Computed properties of MnCrIr2 (P2/m)

This crystal was built from CrIr (Pmma) by making a 2 + 2 superlattice of Cr and Fe (100) planes ({0001} on the underlying hexagonal axes), then replacing Fe by Mn.

We optimised the atoms and lattice with plane-wave PBEsol in VASP, keeping the symmetry. For comparison we relaxed it with the machine-learned potential PET-OMat-S.

Computing times, on virtual CPUs of a shared Intel Xeon server
Method | k-points | One run
PBEsol (VASP) | 14×8×5 | not given
r2SCAN (VASP) | 14×8×5 | not given
PET-OMat-S | n/a | under 1 s on 1 CPU
PBEsol+DMFT (w2dynamics) | 14×8×4 | 19 min on 8 CPUs
One run is the wall time to compute the 8-atom cell from scratch, at fixed geometry with those k-points, plus any analysis of its bands, orbitals and charges, which differs between methods. DMFT's k-points and times are for primitive cells, which can have fewer atoms, and one run covers its bands and all the iterations of its loop.

The properties listed below are for a state with no moment on Cr or Mn. The formation energy's elemental references include antiferromagnetic fcc Mn. Optical values are for the mean permittivity over polarisations, from direct transitions, broadened by 0.1 eV or more, and lack excitons, local fields and phonons. They have a k-mesh of their own (20×12×8), which can leave them a few per cent off. Free electrons have Gaussian fillings of 0.2 eV here, and an assumed damping of 0.1 eV. In tests on known metals, the reflectance of orange or red light was typically 5 points off, but up to 30 in coloured ones such as copper and gold. In tests on known crystals, the index and extinction at 193 nm were typically 0.1 off, and at times 0.6. The density of states is a broadened average over interpolated bands, and can be 20% or more from the value at the Fermi level itself.

The crystal is monoclinic (P2/m). Its primitive cell in extended XYZ format, in Å:
8
Lattice="2.6413 0 0 0 4.5539 -0.0002 0 -0.0005 8.2741" pbc="T T T"
Mn 0 0.718 3.1
Mn 0 3.835 5.174
Cr 0 0.724 7.232
Cr 0 3.83 1.042
Ir 1.321 3.106 3.115
Ir 1.321 3.097 7.227
Ir 1.321 1.456 1.047
Ir 1.321 1.448 5.158

At 0 K, PET-OMat-S finds no imaginary vibration in a supercell of 64 atoms.

Property | Method and value
Formation energy (eV/atom) | PBEsol gives −0.251, PET-OMat-S gives −0.237
Volume per atom (Å³) | PBEsol gives 12.44, PET-OMat-S gives 12.92
Reflectance at 589 nm (%) | PBEsol gives 68.6
Refractive index at 589 nm | PBEsol gives 5.63
Extinction coefficient at 193 nm | PBEsol gives 2.67
Bulk modulus (GPa) | PET-OMat-S gives 257
Density of states at E_F (states/eV per atom) | PBEsol gives 0.82

It has no band gap in PBEsol, and the states at the Fermi level are mainly Mn d, Cr d and Ir d. Dynamical mean-field theory (PBEsol+DMFT in w2dynamics; U = 4.5 eV and J = 0.7 eV on Cr d; U = 6 eV and J = 0.76 eV on Mn d) describes the paramagnet at 600 K. Such results depend on U and J. The paramagnet is a Fermi liquid. It has a mass enhancement of 1.4 and no large unscreened d moment.